Relaxed structures: LaCu2

Hydrostatic pressure was applied to LaCu2. The atoms and the lattice relaxed at each pressure.

LaCu2 (P6/mmm), at 1.5 GPa, relaxed in PBEsol (Quantum ESPRESSO):
{"group": "P6/mmm", "cell": {"a": 4.256, "c": 3.694}, "sites": [["Cu", "2d", "1/3", "2/3", 0.5], ["La", "1a", 0, 0, 0]]}

LaCu2 (P6/mmm), at 3 GPa, relaxed in PBEsol (Quantum ESPRESSO):
{"group": "P6/mmm", "cell": {"a": 4.241, "c": 3.655}, "sites": [["Cu", "2d", "1/3", "2/3", 0.5], ["La", "1a", 0, 0, 0]]}

LaCu2 (P6/mmm), at 4.5 GPa, relaxed in PBEsol (Quantum ESPRESSO):
{"group": "P6/mmm", "cell": {"a": 4.225, "c": 3.61}, "sites": [["Cu", "2d", "1/3", "2/3", 0.5], ["La", "1a", 0, 0, 0]]}

LaCu2 (P6/mmm), at 6 GPa, relaxed in PBEsol (Quantum ESPRESSO):
{"group": "P6/mmm", "cell": {"a": 4.215, "c": 3.578}, "sites": [["Cu", "2d", "1/3", "2/3", 0.5], ["La", "1a", 0, 0, 0]]}
